Relaxed structures: TaNb6C3N4

One point defect at a time was put into TaNb6C3N4: Nb vacancy (site 4 of 6); Ta-on-Nb antisite (site 6 of 6); B interstitial. The perfect cell has 42 atoms. Its lattice was held, and the atoms relaxed.

TaNb6C3N4 (Cm), relaxed in r2SCAN:
{"group": "Cm", "cell": {"a": 7.712, "b": 2.997, "c": 13.491, "beta": 92.47}, "sites": [["C", "2a", 0.0025, 0, 0.6621], ["C", "2a", 0.2866, 0, 0.8106], ["C", "2a", 0.3567, 0.5, 0.0961], ["N", "2a", 0.0688, 0.5, 0.9551], ["N", "2a", 0.1406, 0, 0.2411], ["N", "2a", 0.2157, 0.5, 0.5207], ["N", "2a", 0.4294, 0, 0.3809], ["Nb", "2a", 0.0676, 0.5, 0.1201], ["Nb", "2a", 0.1433, 0, 0.404], ["Nb", "2a", 0.2174, 0.5, 0.6893], ["Nb", "2a", 0.2843, 0, 0.9777], ["Nb", "2a", 0.3547, 0.5, 0.2624], ["Nb", "2a", 0.4986, 0.5, 0.8336], ["Ta", "2a", 0.4338, 0, 0.5462]]}

TaNb6C3N4 (Cm), relaxed in PBEsol:
{"group": "Cm", "cell": {"a": 7.668, "b": 2.976, "c": 13.4, "beta": 92.35}, "sites": [["C", "2a", 0.002, 0, 0.6629], ["C", "2a", 0.2865, 0, 0.8104], ["C", "2a", 0.3571, 0.5, 0.0962], ["N", "2a", 0.0693, 0.5, 0.955], ["N", "2a", 0.1411, 0, 0.2408], ["N", "2a", 0.2151, 0.5, 0.5208], ["N", "2a", 0.4292, 0, 0.3806], ["Nb", "2a", 0.0687, 0.5, 0.12], ["Nb", "2a", 0.143, 0, 0.404], ["Nb", "2a", 0.2167, 0.5, 0.6895], ["Nb", "2a", 0.2846, 0, 0.9775], ["Nb", "2a", 0.3551, 0.5, 0.2623], ["Nb", "2a", 0.4991, 0.5, 0.8337], ["Ta", "2a", 0.4324, 0, 0.5463]]}

A neutral Nb vacancy (site 4 of 6) in TaNb6C3N4 (Cm), 42-atom cell, relaxed in r2SCAN:
41
Lattice="-3.8556 -4.496 0.0365 -3.8556 4.496 0.0365 0.4537 0 -13.4836" pbc="T T T"
Nb -1.702 0 -13.152
Nb -5.57 -1.465 -13.139
Nb -5.57 1.465 -13.139
N -3.923 -3.024 -12.81
N -3.917 0 -12.816
N -3.923 3.024 -12.81
Nb -3.498 -1.513 -11.142
Nb -7.257 0 -11.095
Nb -3.498 1.513 -11.142
C -5.699 -1.661 -11.011
C -5.699 1.661 -11.011
C -1.812 0 -10.88
Nb -1.317 -1.551 -9.324
Nb -1.317 1.551 -9.324
C -3.466 -1.588 -8.902
C -3.466 1.588 -8.902
C 0.118 0 -8.838
Ta -3.235 0 -7.407
Ta -3.117 -3.038 -7.327
Ta -3.117 3.038 -7.327
N -1.443 -1.516 -7.016
N -1.443 1.516 -7.016
N -5.323 0 -6.875
Nb -0.962 0 -5.453
Nb -4.796 -1.495 -5.397
Nb -4.796 1.495 -5.397
N -3.157 -2.997 -5.102
N -3.157 0 -5.136
N -3.157 2.997 -5.102
Nb -2.623 -1.498 -3.513
Nb -6.486 0 -3.473
Nb -2.623 1.498 -3.513
N -4.835 -1.497 -3.199
N -0.987 0 -3.243
N -4.835 1.497 -3.199
Nb -4.32 -2.993 -1.57
Nb -4.301 0 -1.586
Nb -4.32 2.993 -1.57
C -6.569 0 -1.251
C -2.697 -1.491 -1.248
C -2.697 1.491 -1.248

A neutral Nb vacancy (site 4 of 6) in TaNb6C3N4 (Cm), 42-atom cell, relaxed in PBEsol:
41
Lattice="-3.8338 -4.4636 0.0323 -3.8338 4.4636 0.0323 0.4372 0 -13.3933" pbc="T T T"
Nb -5.561 -1.462 -13.054
Nb -1.716 0 -13.057
Nb -5.561 1.462 -13.054
N -3.919 -3 -12.725
N -3.917 0 -12.741
N -3.919 3 -12.725
Nb -3.492 -1.493 -11.08
Nb -3.492 1.493 -11.08
Nb -7.227 0 -11.029
C -5.674 -1.644 -10.93
C -5.674 1.644 -10.93
C -1.811 0 -10.809
Nb -1.324 -1.539 -9.259
Nb -1.324 1.539 -9.259
C -3.465 -1.573 -8.855
C -3.465 1.573 -8.855
C 0.123 0 -8.788
Ta -3.196 0 -7.369
Ta -3.092 -3.017 -7.287
Ta -3.092 3.017 -7.287
N -1.436 -1.5 -6.973
N -1.436 1.5 -6.973
N -5.296 0 -6.83
Nb -4.77 -1.484 -5.367
Nb -0.956 0 -5.42
Nb -4.77 1.484 -5.367
N -3.14 -2.976 -5.067
N -3.14 0 -5.1
N -3.14 2.976 -5.067
Nb -2.615 -1.487 -3.493
Nb -6.455 0 -3.457
Nb -2.615 1.487 -3.493
N -4.813 -1.486 -3.18
N -0.985 0 -3.219
N -4.813 1.486 -3.18
Nb -4.306 -2.972 -1.564
Nb -4.289 0 -1.577
Nb -4.306 2.972 -1.564
C -2.688 -1.481 -1.248
C -6.535 0 -1.249
C -2.688 1.481 -1.248

A neutral Ta-on-Nb antisite (site 6 of 6) in TaNb6C3N4 (Cm), 42-atom cell, relaxed in r2SCAN:
42
Lattice="-3.8556 -4.496 0.0365 -3.8556 4.496 0.0365 0.4537 0 -13.4836" pbc="T T T"
Ta -1.75 0 -13.162
Nb -5.606 -1.497 -13.125
Nb -5.606 1.497 -13.125
N -3.962 -3.011 -12.838
N -3.939 0 -12.841
N -3.962 3.011 -12.838
Nb -3.466 -1.502 -11.204
Nb -7.317 0 -11.167
Nb -3.466 1.502 -11.204
C -5.696 -1.499 -10.873
C -1.839 0 -10.92
C -5.696 1.499 -10.873
Nb -1.363 -1.497 -9.28
Nb -1.363 1.497 -9.28
Nb -5.217 0 -9.242
C -3.574 -1.499 -8.892
C 0.282 0 -8.926
C -3.574 1.499 -8.892
Ta -3.097 -2.997 -7.333
Ta -3.097 0 -7.333
Ta -3.097 2.997 -7.333
N -1.427 -1.499 -7.005
N -5.283 0 -6.968
N -1.427 1.499 -7.005
Nb -4.777 -1.499 -5.401
Nb -0.922 0 -5.436
Nb -4.777 1.499 -5.401
N -3.139 -2.997 -5.104
N -3.138 0 -5.103
N -3.139 2.997 -5.104
Nb -2.617 -1.499 -3.51
Nb -6.473 0 -3.476
Nb -2.617 1.499 -3.51
N -4.831 -1.499 -3.204
N -0.976 0 -3.24
N -4.831 1.499 -3.204
Nb -4.322 -2.997 -1.579
Nb -4.326 0 -1.579
Nb -4.322 2.997 -1.579
C -2.708 -1.492 -1.262
C -2.708 1.492 -1.262
C -6.563 0 -1.234

A neutral Ta-on-Nb antisite (site 6 of 6) in TaNb6C3N4 (Cm), 42-atom cell, relaxed in PBEsol:
42
Lattice="-3.8338 -4.4636 0.0323 -3.8338 4.4636 0.0323 0.4372 0 -13.3933" pbc="T T T"
Ta -1.755 0 -13.074
Nb -5.589 -1.486 -13.041
Nb -5.589 1.486 -13.041
N -3.955 -2.987 -12.754
N -3.938 0 -12.758
N -3.955 2.987 -12.754
Nb -3.462 -1.491 -11.134
Nb -7.292 0 -11.1
Nb -3.462 1.491 -11.134
C -5.674 -1.488 -10.804
C -1.84 0 -10.844
C -5.674 1.488 -10.804
Nb -1.36 -1.486 -9.221
Nb -5.192 0 -9.187
Nb -1.36 1.486 -9.221
C 0.275 0 -8.876
C -3.559 -1.488 -8.845
C -3.559 1.488 -8.845
Ta -3.077 -2.975 -7.289
Ta -3.077 0 -7.288
Ta -3.077 2.975 -7.289
N -1.421 -1.488 -6.961
N -1.421 1.488 -6.961
N -5.255 0 -6.928
Nb -4.754 -1.488 -5.369
Nb -0.921 0 -5.401
Nb -4.754 1.488 -5.369
N -3.125 -2.975 -5.069
N -3.125 0 -5.069
N -3.125 2.975 -5.069
Nb -2.609 -1.488 -3.489
Nb -6.443 0 -3.459
Nb -2.609 1.488 -3.489
N -4.811 -1.488 -3.184
N -0.978 0 -3.216
N -4.811 1.488 -3.184
Nb -4.307 -2.975 -1.572
Nb -4.311 0 -1.572
Nb -4.307 2.975 -1.572
C -2.697 -1.483 -1.26
C -2.697 1.483 -1.26
C -6.531 0 -1.234

A neutral B interstitial in TaNb6C3N4 (Cm), 42-atom cell, relaxed in r2SCAN:
43
Lattice="-3.8556 -4.496 0.0365 -3.8556 4.496 0.0365 0.4537 0 -13.4836" pbc="T T T"
Nb -5.644 -1.492 -13.153
Nb -1.799 0 -13.171
Nb -5.644 1.492 -13.153
N -3.999 -3.008 -12.853
N -3.993 0 -12.858
N -3.999 3.008 -12.853
Nb -3.512 -1.54 -11.27
Nb -3.512 1.54 -11.27
Nb 0.346 0 -11.242
C -5.729 -1.494 -10.899
C -5.729 1.494 -10.899
C -1.912 0 -10.841
B -3.001 0 -9.595
Nb -1.316 -1.555 -9.296
Nb -5.298 0 -9.255
Nb -1.316 1.555 -9.296
C -3.54 -1.426 -8.944
C 0.265 0 -8.931
C -3.54 1.426 -8.944
Ta -3.072 -2.985 -7.324
Ta -3.081 0 -7.272
Ta -3.072 2.985 -7.324
N -1.406 -1.503 -7.013
N -5.286 0 -6.968
N -1.406 1.503 -7.013
Nb -4.774 -1.503 -5.401
Nb -0.905 0 -5.44
Nb -4.774 1.503 -5.401
N -3.133 -2.998 -5.112
N -3.132 0 -5.098
N -3.133 2.998 -5.112
Nb -2.623 -1.498 -3.518
Nb -6.48 0 -3.482
Nb -2.623 1.498 -3.518
N -4.84 -1.502 -3.212
N -0.986 0 -3.247
N -4.84 1.502 -3.212
Nb -4.349 -2.999 -1.59
Nb -4.344 0 -1.596
Nb -4.349 2.999 -1.59
C -2.731 -1.491 -1.279
C -6.59 0 -1.254
C -2.731 1.491 -1.279

A neutral B interstitial in TaNb6C3N4 (Cm), 42-atom cell, relaxed in PBEsol:
43
Lattice="-3.8338 -4.4636 0.0323 -3.8338 4.4636 0.0323 0.4372 0 -13.3933" pbc="T T T"
Nb -5.625 -1.482 -13.07
Nb -1.8 0 -13.083
Nb -5.625 1.482 -13.07
N -3.991 -2.987 -12.772
N -3.986 0 -12.775
N -3.991 2.987 -12.772
Nb -3.504 -1.527 -11.2
Nb 0.333 0 -11.171
Nb -3.504 1.527 -11.2
C -5.704 -1.482 -10.829
C -1.903 0 -10.779
C -5.704 1.482 -10.829
B -2.991 0 -9.54
Nb -1.316 -1.542 -9.235
Nb -5.271 0 -9.198
Nb -1.316 1.542 -9.235
C -3.528 -1.422 -8.891
C 0.255 0 -8.879
C -3.528 1.422 -8.891
Ta -3.057 -2.963 -7.28
Ta -3.057 2.963 -7.28
Ta -3.065 0 -7.229
N -1.402 -1.491 -6.969
N -1.402 1.491 -6.969
N -5.261 0 -6.927
Nb -4.754 -1.492 -5.369
Nb -0.907 0 -5.403
Nb -4.754 1.492 -5.369
N -3.122 -2.977 -5.077
N -3.122 0 -5.062
N -3.122 2.977 -5.077
Nb -2.617 -1.488 -3.496
Nb -6.451 0 -3.465
Nb -2.617 1.488 -3.496
N -4.821 -1.491 -3.191
N -0.988 0 -3.222
N -4.821 1.491 -3.191
Nb -4.332 -2.977 -1.583
Nb -4.328 0 -1.588
Nb -4.332 2.977 -1.583
C -2.718 -1.48 -1.275
C -6.555 0 -1.253
C -2.718 1.48 -1.275
